Relaxed structures: TaWMo2Se8

One point defect at a time was put into TaWMo2Se8: Se vacancy (next to 2 Mo and 1 Ta); Mo interstitial. The perfect cell has 24 atoms. Its lattice was held, and the atoms relaxed.

A neutral Se vacancy (next to 2 Mo and 1 Ta) in TaWMo2Se8 (Pmm2), 24-atom cell, relaxed in PBE+D3(BJ) (VASP):
23
Lattice="0 -6.6359 0 5.7537 3.318 0 0 0 12.6234" pbc="T T T"
Mo 4.73 -1.548 0.01
Ta 2.067 0 0.001
Mo 4.73 1.548 0.01
Se 0.924 -4.974 1.669
Se 3.878 -3.318 1.658
Se 0.924 -1.662 1.669
Se 1.918 -3.318 4.647
Se 4.791 -1.655 4.65
Se 4.791 1.655 4.65
Se 1.924 0 4.652
W 0.952 -4.976 6.314
Mo 3.84 -3.318 6.313
W 0.952 -1.66 6.314
Mo 3.841 0 6.323
Se 1.919 -3.318 7.98
Se 4.795 -1.664 7.979
Se 1.914 0 7.978
Se 4.795 1.664 7.979
Se 3.848 0 10.837
Se 0.913 -5.006 10.971
Se 3.897 -3.318 10.989
Se 0.913 -1.63 10.971
Ta 1.932 -3.318 12.618

A neutral Mo interstitial in TaWMo2Se8 (Pmm2), 24-atom cell, relaxed in PBE+D3(BJ) (VASP):
25
Lattice="0 -6.6359 0 5.7537 3.318 0 0 0 12.6234" pbc="T T T"
Mo 4.826 -1.659 0.172
Se 0.95 -1.659 1.637
Se 1.017 -4.977 1.74
Se 3.851 -3.366 1.71
Se 3.851 0.048 1.71
Se 1.884 -3.301 4.615
Se 4.77 -1.659 4.571
Se 1.884 -0.017 4.615
Se 4.785 1.659 4.617
W 0.91 -4.977 6.257
Mo 3.822 -3.3 6.26
W 0.925 -1.659 6.304
Mo 3.822 -0.018 6.26
Se 4.77 -1.659 7.944
Se 1.921 -3.362 7.95
Se 1.921 0.044 7.95
Se 4.702 1.659 7.951
Mo 2.916 1.659 9.943
Se 0.756 -4.977 10.9
Se 3.994 -3.141 10.938
Se 0.959 -1.659 10.872
Se 3.994 -0.177 10.938
Ta 1.953 -3.324 12.576
Ta 1.953 0.006 12.576
Mo 4.788 1.659 12.563
